RuAg2S2F4 (C2/m)

RuAg2S2F4 was built from RuAg2O2F4 (C2/m) by replacing O by S.

How was it computed?
VASP relaxed the cell in rev-vdW-DF2, with PBE PAW potentials (F, S, Ru_pv, Ag), a 520 eV cutoff, Gaussian smearing of 0.1 eV. A copy was also relaxed with r2SCAN+rVV10 (VASP).

Computing times, on virtual CPUs of a shared Intel Xeon server
Method | k-points | One run
rev-vdW-DF2 (VASP) | 7×7×7 | 3 min on 16 CPUs
r2SCAN+rVV10 (VASP) | 7×7×7 | 6.3 min on 16 CPUs
One run is the wall time to compute the 9-atom cell from scratch, at fixed geometry with those k-points, plus any analysis of its bands, orbitals and charges, which differs between methods.

An atom moved by 0.9 Å as the cell relaxed, so its bonds may not be those that it was built with. The cell's proportions changed by 28% as it relaxed. A machine-learned potential finds that this structure, once disturbed, distorts and gains at least 24 meV per atom. The formation energy's elemental references include the S8 molecule. The density of states is a broadened average over interpolated bands, and can be 20% or more from the value at the Fermi level itself. The spins were started parallel, and another order may lie lower.

Where are the atoms?
data_RuAg2S2F4
_symmetry_space_group_name_H-M 'C2/m'
_symmetry_Int_Tables_number 12
_cell_length_a 10.036
_cell_length_b 5.121
_cell_length_c 6.447
_cell_angle_alpha 90
_cell_angle_beta 125.33
_cell_angle_gamma 90
loop_
_atom_site_label
_atom_site_fract_x
_atom_site_fract_y
_atom_site_fract_z
S1 0.2576 0 0.3766
F1 0.4236 0.2491 0.1381
Ru1 0 0 0
Ag1 0.1982 0 0.6875

What does the calculation predict?
Property | Method and value
Formation energy (eV/atom) | rev-vdW-DF2 gives −1.009, r2SCAN+rVV10 gives −1.135
Spin moment per atom (μB) | rev-vdW-DF2 gives 0.13, r2SCAN+rVV10 gives 0.16
Volume per atom (Å³) | rev-vdW-DF2 gives 15.02, r2SCAN+rVV10 gives 14.69
Density of states within 0.4 eV of E_F (states/eV per atom) | rev-vdW-DF2 gives 0.38, r2SCAN+rVV10 gives 0.26

It has no band gap in rev-vdW-DF2. The hybrid HSE06 in the program VASP has no result, as it failed a test of convergence.